Relaxed structures: CdZn3Se2Te2

Films of CdZn3Se2Te2 with (11-20) faces were cut to different thicknesses. Each has the bulk's composition, and bare surfaces. Indices refer to the conventional cell of the ordered crystal (R3m). The in-plane lattice was held at the bulk's, and all atoms relaxed.

CdZn3Se2Te2 (R3m), relaxed in r2SCAN+D4:
{"group": "R3m", "cell": {"a": 4.23, "c": 41.486}, "sites": [["Cd", "3a", 0, 0, 0.6209], ["Se", "3a", 0, 0, 0.1888], ["Se", "3a", 0, 0, 0.931], ["Te", "3a", 0, 0, 0.4409], ["Te", "3a", 0, 0, 0.6886], ["Zn", "3a", 0, 0, 0.1299], ["Zn", "3a", 0, 0, 0.3777], ["Zn", "3a", 0, 0, 0.8721]]}

The (11-20) surface of CdZn3Se2Te2 (R3m), 4.2 Å film, relaxed in HSE06:
16
Lattice="14.1534 0.0004 0 -1.2877 7.2806 0 0 0 15.109" pbc="T T F"
Te 0.623 1.16 6.191
Te 3.223 6.544 6.202
Se 10.623 3.066 6.274
Se 7.01 4.799 6.518
Cd 12.173 1.185 7.179
Zn 8.414 2.956 7.219
Zn 0.813 6.531 7.2
Zn 4.725 4.704 7.279
Zn 5.368 1.064 7.83
Zn 1.456 2.89 7.909
Cd 11.529 4.825 7.93
Zn 7.77 6.596 7.89
Se 7.653 1.158 8.591
Se 9.979 6.706 8.835
Te 3.867 2.903 8.907
Te -0.021 4.801 8.918

The (11-20) surface of CdZn3Se2Te2 (R3m), 4.2 Å film, relaxed in PBEsol:
16
Lattice="13.9879 0.0016 0 -1.272 7.1921 0 0 0 15.109" pbc="T T F"
Te 0.617 1.141 6.194
Te 3.188 6.471 6.205
Se 10.491 3.02 6.256
Se 6.931 4.745 6.503
Cd 12.028 1.164 7.2
Zn 8.314 2.921 7.228
Zn 0.807 6.453 7.214
Zn 4.673 4.657 7.288
Zn 5.309 1.061 7.821
Zn 1.443 2.857 7.895
Cd 11.392 4.76 7.909
Zn 7.678 6.517 7.881
Se 7.567 1.149 8.606
Te 3.824 2.875 8.904
Te -0.019 4.737 8.915
Se 9.855 6.616 8.853

The (11-20) surface of CdZn3Se2Te2 (R3m), 4.2 Å film, relaxed in r2SCAN:
16
Lattice="14.0969 0.0023 0 -1.2815 7.246 0 0 0 15.109" pbc="T T F"
Te 0.626 1.148 6.198
Te 3.215 6.511 6.208
Se 10.566 3.048 6.259
Se 6.981 4.78 6.527
Cd 12.122 1.184 7.196
Zn 8.379 2.948 7.222
Zn 0.818 6.498 7.207
Zn 4.71 4.688 7.29
Zn 5.351 1.065 7.819
Zn 1.459 2.875 7.902
Cd 11.481 4.807 7.913
Zn 7.738 6.571 7.887
Se 7.622 1.157 8.582
Se 9.925 6.671 8.85
Te 3.856 2.888 8.901
Te -0.014 4.771 8.911

The (11-20) surface of CdZn3Se2Te2 (R3m), 4.2 Å film, relaxed in r2SCAN+D4:
16
Lattice="14.0425 0.0033 0 -1.2761 7.2153 0 0 0 15.109" pbc="T T F"
Te 0.625 1.149 6.187
Se 10.527 3.035 6.247
Te 3.203 6.485 6.197
Se 6.955 4.762 6.516
Cd 12.075 1.175 7.197
Zn 8.347 2.934 7.219
Zn 0.814 6.471 7.206
Zn 4.691 4.666 7.289
Zn 5.329 1.058 7.82
Zn 1.452 2.864 7.903
Cd 11.437 4.783 7.912
Zn 7.709 6.541 7.89
Se 7.593 1.155 8.593
Te 3.841 2.877 8.912
Te -0.013 4.757 8.922
Se 9.889 6.643 8.862

The (11-20) surface of CdZn3Se2Te2 (R3m), 6.3 Å film, relaxed in HSE06:
24
Lattice="14.1534 0.0004 0 -1.2877 7.2806 0 0 0 17.218" pbc="T T F"
Te 0.698 1.367 6.241
Se 10.648 3.157 6.305
Te 3.358 6.832 6.265
Se 7.114 4.941 6.509
Cd 12.157 1.117 6.816
Zn 4.764 4.77 6.927
Zn 0.851 6.59 6.88
Zn 8.371 2.939 7.015
Zn 5.235 0.701 8.609
Se 7.693 1.2 8.609
Zn 1.226 2.474 8.609
Te 3.865 2.996 8.609
Cd 11.294 4.335 8.609
Te -0.038 4.839 8.609
Zn 7.59 6.179 8.609
Se 10.022 6.682 8.609
Zn 8.371 2.939 10.203
Zn 4.764 4.77 10.291
Zn 0.851 6.59 10.338
Cd 12.157 1.117 10.402
Se 7.114 4.941 10.709
Se 10.648 3.157 10.913
Te 0.698 1.367 10.977
Te 3.358 6.832 10.953

The (11-20) surface of CdZn3Se2Te2 (R3m), 6.3 Å film, relaxed in PBEsol:
24
Lattice="13.9879 0.0016 0 -1.272 7.1921 0 0 0 17.218" pbc="T T F"
Te 0.703 1.355 6.257
Se 10.517 3.129 6.302
Te 3.32 6.756 6.283
Se 7.036 4.892 6.517
Cd 12.024 1.122 6.869
Zn 0.846 6.514 6.936
Zn 4.714 4.727 6.981
Zn 8.278 2.915 7.067
Zn 5.165 0.675 8.609
Se 7.596 1.169 8.609
Zn 1.213 2.421 8.609
Te 3.816 2.944 8.609
Cd 11.148 4.255 8.609
Te -0.045 4.754 8.609
Zn 7.485 6.094 8.609
Se 9.892 6.585 8.609
Zn 8.278 2.915 10.151
Zn 4.714 4.727 10.237
Cd 12.024 1.122 10.349
Zn 0.846 6.514 10.282
Se 7.036 4.892 10.702
Se 10.517 3.129 10.916
Te 3.32 6.756 10.936
Te 0.703 1.355 10.961

The (11-20) surface of CdZn3Se2Te2 (R3m), 6.3 Å film, relaxed in r2SCAN:
24
Lattice="14.0969 0.0023 0 -1.2815 7.246 0 0 0 17.218" pbc="T T F"
Te 0.708 1.36 6.248
Se 10.59 3.142 6.297
Te 3.35 6.799 6.273
Se 7.083 4.919 6.518
Cd 12.113 1.12 6.837
Zn 0.86 6.565 6.91
Zn 8.337 2.936 7.043
Zn 4.75 4.757 6.958
Zn 5.214 0.692 8.609
Se 7.659 1.191 8.609
Zn 1.226 2.456 8.609
Te 3.852 2.977 8.609
Cd 11.238 4.299 8.609
Te -0.037 4.81 8.609
Zn 7.55 6.149 8.609
Se 9.967 6.642 8.609
Zn 8.337 2.936 10.175
Zn 4.75 4.757 10.26
Zn 0.86 6.565 10.308
Cd 12.113 1.12 10.381
Se 7.083 4.919 10.7
Se 10.59 3.142 10.921
Te 3.35 6.799 10.945
Te 0.708 1.36 10.97

The (11-20) surface of CdZn3Se2Te2 (R3m), 6.3 Å film, relaxed in r2SCAN+D4:
24
Lattice="14.0425 0.0033 0 -1.2761 7.2153 0 0 0 17.218" pbc="T T F"
Te 0.707 1.363 6.245
Se 10.552 3.132 6.292
Te 3.34 6.777 6.27
Se 7.059 4.904 6.515
Cd 12.066 1.109 6.836
Zn 0.856 6.538 6.909
Zn 8.305 2.921 7.042
Zn 4.731 4.736 6.957
Zn 5.191 0.685 8.609
Se 7.63 1.185 8.609
Zn 1.217 2.443 8.609
Te 3.835 2.965 8.609
Cd 11.195 4.27 8.609
Te -0.038 4.792 8.609
Zn 7.518 6.121 8.609
Se 9.93 6.61 8.609
Zn 8.305 2.921 10.176
Zn 4.731 4.736 10.261
Zn 0.856 6.538 10.309
Cd 12.066 1.109 10.382
Se 7.059 4.904 10.703
Se 10.552 3.132 10.926
Te 3.34 6.777 10.949
Te 0.707 1.363 10.973

The (11-20) surface of CdZn3Se2Te2 (R3m), 8.4 Å film, relaxed in HSE06:
32
Lattice="14.1534 0.0004 0 -1.2877 7.2806 0 0 0 19.327" pbc="T T F"
Te 0.683 1.363 6.165
Se 10.619 3.12 6.226
Te 3.369 6.829 6.172
Se 7.129 4.947 6.545
Cd 12.175 1.169 6.937
Zn 0.888 6.656 6.926
Zn 4.781 4.831 7.016
Zn 8.4 2.966 7.128
Zn 5.268 0.781 8.424
Zn 1.285 2.581 8.416
Cd 11.356 4.454 8.359
Zn 7.612 6.261 8.548
Te -0.006 4.905 8.633
Se 7.704 1.238 8.686
Te 3.903 3.051 8.676
Se 10.04 6.734 8.707
Se 10.683 3.094 10.62
Se 7.06 4.879 10.641
Te 0.638 1.265 10.694
Te 3.26 6.692 10.651
Zn 8.256 2.621 10.779
Zn 4.624 4.421 10.903
Zn 0.641 6.221 10.911
Cd 12 0.814 10.968
Zn 7.756 6.607 12.199
Zn 5.425 1.19 12.311
Zn 1.531 3.016 12.401
Cd 11.531 4.809 12.39
Se 7.772 1.307 12.782
Se 9.975 6.76 13.101
Te 4.013 3.189 13.155
Te 0.039 5.004 13.162

The (11-20) surface of CdZn3Se2Te2 (R3m), 8.4 Å film, relaxed in PBEsol:
32
Lattice="13.9879 0.0016 0 -1.272 7.1921 0 0 0 19.327" pbc="T T F"
Te 0.683 1.355 6.196
Se 10.487 3.083 6.23
Te 3.333 6.754 6.198
Se 7.052 4.897 6.569
Cd 12.04 1.174 7.007
Zn 0.886 6.588 6.985
Zn 4.731 4.79 7.078
Zn 8.309 2.942 7.182
Zn 5.2 0.761 8.438
Zn 1.271 2.539 8.436
Cd 11.222 4.384 8.361
Te -0.004 4.836 8.65
Zn 7.51 6.178 8.572
Se 7.608 1.215 8.701
Te 3.856 3.007 8.697
Se 9.913 6.64 8.733
Se 10.549 3.044 10.594
Se 6.972 4.811 10.626
Te 3.22 6.604 10.63
Te 0.632 1.24 10.677
Zn 8.146 2.582 10.755
Zn 4.564 4.357 10.889
Zn 0.635 6.135 10.891
Cd 11.858 0.788 10.966
Zn 7.673 6.538 12.145
Zn 5.367 1.194 12.249
Zn 1.522 2.992 12.342
Cd 11.404 4.77 12.32
Se 7.688 1.301 12.758
Te 3.969 3.158 13.129
Te 0.047 4.951 13.131
Se 9.851 6.679 13.097

The (11-20) surface of CdZn3Se2Te2 (R3m), 8.4 Å film, relaxed in r2SCAN:
32
Lattice="14.0969 0.0023 0 -1.2815 7.246 0 0 0 19.327" pbc="T T F"
Te 0.693 1.36 6.181
Se 10.558 3.1 6.215
Te 3.363 6.799 6.185
Se 7.101 4.928 6.567
Cd 12.131 1.176 6.969
Zn 4.769 4.821 7.048
Zn 0.898 6.635 6.953
Zn 8.367 2.961 7.153
Cd 11.305 4.425 8.348
Zn 5.246 0.771 8.434
Zn 1.284 2.564 8.43
Te -0.002 4.879 8.632
Zn 7.573 6.229 8.566
Se 7.67 1.23 8.686
Te 3.891 3.034 8.679
Se 9.987 6.697 8.722
Se 10.628 3.074 10.605
Se 7.029 4.853 10.641
Te 3.25 6.657 10.648
Te 0.639 1.256 10.695
Zn 8.214 2.606 10.761
Zn 4.605 4.394 10.893
Zn 0.643 6.187 10.897
Cd 11.946 0.802 10.979
Zn 7.726 6.584 12.174
Zn 5.409 1.198 12.279
Zn 1.539 3.012 12.374
Cd 11.49 4.799 12.358
Se 7.741 1.305 12.76
Te 4.004 3.176 13.142
Te 0.052 4.983 13.146
Se 9.918 6.723 13.112

The (11-20) surface of CdZn3Se2Te2 (R3m), 8.4 Å film, relaxed in r2SCAN+D4:
32
Lattice="14.0425 0.0033 0 -1.2761 7.2153 0 0 0 19.327" pbc="T T F"
Te 0.69 1.36 6.18
Se 10.519 3.085 6.21
Te 3.353 6.775 6.183
Se 7.077 4.912 6.567
Cd 12.084 1.167 6.981
Zn 0.895 6.609 6.958
Zn 4.75 4.801 7.054
Zn 8.335 2.948 7.156
Cd 11.263 4.404 8.342
Zn 5.224 0.765 8.433
Zn 1.277 2.552 8.43
Te -0.002 4.86 8.637
Zn 7.542 6.203 8.569
Se 7.64 1.225 8.691
Te 3.875 3.021 8.685
Se 9.95 6.667 8.734
Se 10.588 3.059 10.593
Se 7.002 4.833 10.636
Te 3.237 6.629 10.642
Te 0.636 1.253 10.69
Zn 8.181 2.596 10.758
Zn 4.586 4.373 10.894
Zn 0.639 6.16 10.897
Cd 11.901 0.797 10.985
Zn 7.697 6.555 12.171
Zn 5.388 1.193 12.273
Cd 11.446 4.774 12.347
Zn 1.533 3.001 12.369
Se 7.715 1.305 12.76
Te 3.991 3.167 13.144
Te 0.052 4.967 13.147
Se 9.881 6.692 13.117

The (11-20) surface of CdZn3Se2Te2 (R3m), 10.5 Å film, relaxed in HSE06:
40
Lattice="14.1534 0.0004 0 -1.2877 7.2806 0 0 0 21.4361" pbc="T T F"
Te 0.707 1.408 6.154
Te 3.399 6.889 6.188
Se 10.628 3.163 6.257
Se 7.152 4.976 6.579
Cd 12.189 1.188 6.849
Zn 0.902 6.684 6.865
Zn 4.798 4.862 6.957
Zn 8.407 2.982 7.138
Zn 1.292 2.594 8.443
Zn 5.277 0.796 8.484
Cd 11.35 4.434 8.451
Te -0.004 4.914 8.542
Te 3.909 3.067 8.58
Zn 7.606 6.255 8.625
Se 10.033 6.731 8.585
Se 7.715 1.249 8.698
Cd 12.022 0.839 10.718
Te 0.659 1.31 10.718
Zn 8.242 2.646 10.718
Se 10.676 3.135 10.718
Zn 4.636 4.46 10.718
Se 7.08 4.921 10.718
Zn 0.677 6.274 10.718
Te 3.3 6.752 10.718
Se 7.715 1.249 12.738
Zn 7.606 6.255 12.812
Te 3.909 3.067 12.856
Te -0.004 4.914 12.894
Se 10.033 6.731 12.851
Zn 5.277 0.796 12.952
Zn 1.292 2.594 12.993
Cd 11.35 4.434 12.985
Zn 8.407 2.982 14.298
Zn 4.798 4.862 14.479
Cd 12.189 1.188 14.588
Zn 0.902 6.684 14.571
Se 7.152 4.976 14.857
Se 10.628 3.163 15.18
Te 3.399 6.889 15.248
Te 0.707 1.408 15.282

The (11-20) surface of CdZn3Se2Te2 (R3m), 10.5 Å film, relaxed in PBEsol:
40
Lattice="13.9879 0.0016 0 -1.272 7.1921 0 0 0 21.4361" pbc="T T F"
Te 0.712 1.401 6.199
Te 3.363 6.816 6.232
Se 10.495 3.134 6.276
Se 7.077 4.925 6.613
Cd 12.058 1.198 6.928
Zn 0.899 6.614 6.941
Zn 4.748 4.821 7.03
Zn 8.316 2.956 7.209
Zn 5.21 0.776 8.513
Zn 1.281 2.552 8.475
Cd 11.213 4.366 8.471
Te 3.863 3.023 8.61
Te -0.004 4.842 8.572
Se 9.905 6.64 8.611
Se 7.619 1.225 8.729
Zn 7.503 6.175 8.654
Cd 11.886 0.824 10.718
Te 0.657 1.289 10.718
Zn 8.135 2.613 10.718
Se 10.543 3.094 10.718
Zn 4.58 4.402 10.718
Se 6.995 4.858 10.718
Zn 0.668 6.189 10.718
Te 3.258 6.665 10.718
Se 7.619 1.225 12.707
Te 3.863 3.023 12.826
Zn 7.503 6.175 12.782
Se 9.905 6.64 12.825
Zn 5.21 0.776 12.923
Te -0.004 4.842 12.864
Zn 1.281 2.552 12.961
Cd 11.213 4.366 12.966
Zn 8.316 2.956 14.227
Zn 4.748 4.821 14.406
Cd 12.058 1.198 14.508
Zn 0.899 6.614 14.495
Se 7.077 4.925 14.823
Te 0.712 1.401 15.237
Se 10.495 3.134 15.16
Te 3.363 6.816 15.204

The (11-20) surface of CdZn3Se2Te2 (R3m), 10.5 Å film, relaxed in r2SCAN:
40
Lattice="14.0969 0.0023 0 -1.2815 7.246 0 0 0 21.4361" pbc="T T F"
Te 0.721 1.404 6.172
Te 3.394 6.858 6.208
Se 10.567 3.147 6.256
Se 7.122 4.953 6.602
Cd 12.149 1.197 6.879
Zn 0.913 6.662 6.901
Zn 4.783 4.851 6.997
Zn 8.375 2.976 7.173
Zn 5.257 0.788 8.497
Zn 1.293 2.579 8.456
Cd 11.299 4.406 8.453
Te 0.001 4.888 8.55
Te 3.897 3.05 8.591
Zn 7.566 6.225 8.64
Se 9.978 6.695 8.592
Se 7.681 1.242 8.711
Cd 11.973 0.833 10.718
Te 0.661 1.301 10.718
Zn 8.2 2.634 10.718
Se 10.62 3.12 10.718
Zn 4.618 4.436 10.718
Se 7.048 4.897 10.718
Zn 0.678 6.24 10.718
Te 3.288 6.716 10.718
Se 7.681 1.242 12.725
Te 3.897 3.05 12.845
Zn 7.566 6.225 12.796
Se 9.978 6.695 12.844
Zn 5.257 0.788 12.939
Te 0.001 4.888 12.886
Zn 1.293 2.579 12.98
Cd 11.299 4.406 12.983
Zn 8.375 2.976 14.263
Zn 4.783 4.851 14.439
Zn 0.913 6.662 14.535
Cd 12.149 1.197 14.557
Se 7.122 4.953 14.834
Se 10.567 3.147 15.18
Te 3.394 6.858 15.228
Te 0.721 1.404 15.264

The (11-20) surface of CdZn3Se2Te2 (R3m), 10.5 Å film, relaxed in r2SCAN+D4:
40
Lattice="14.0425 0.0033 0 -1.2761 7.2153 0 0 0 21.4361" pbc="T T F"
Te 0.719 1.405 6.175
Te 3.384 6.835 6.211
Se 10.528 3.136 6.256
Se 7.098 4.938 6.607
Cd 12.102 1.188 6.889
Zn 0.91 6.635 6.909
Zn 4.765 4.83 7.004
Zn 8.343 2.962 7.181
Zn 5.236 0.783 8.503
Zn 1.287 2.567 8.462
Cd 11.257 4.382 8.457
Te 3.881 3.037 8.599
Te 0.001 4.869 8.557
Zn 7.534 6.199 8.647
Se 9.94 6.665 8.601
Se 7.652 1.236 8.719
Cd 11.929 0.83 10.718
Te 0.66 1.297 10.718
Zn 8.167 2.624 10.718
Se 10.579 3.108 10.718
Zn 4.6 4.416 10.718
Se 7.021 4.876 10.718
Zn 0.675 6.213 10.718
Te 3.276 6.688 10.718
Se 7.652 1.236 12.717
Te 3.881 3.037 12.837
Zn 7.534 6.199 12.789
Se 9.94 6.665 12.835
Zn 5.236 0.783 12.933
Te 0.001 4.869 12.879
Zn 1.287 2.567 12.974
Cd 11.257 4.382 12.979
Zn 8.343 2.962 14.256
Zn 4.765 4.83 14.433
Cd 12.102 1.188 14.547
Zn 0.91 6.635 14.527
Se 7.098 4.938 14.829
Se 10.528 3.136 15.18
Te 3.384 6.835 15.225
Te 0.719 1.405 15.261
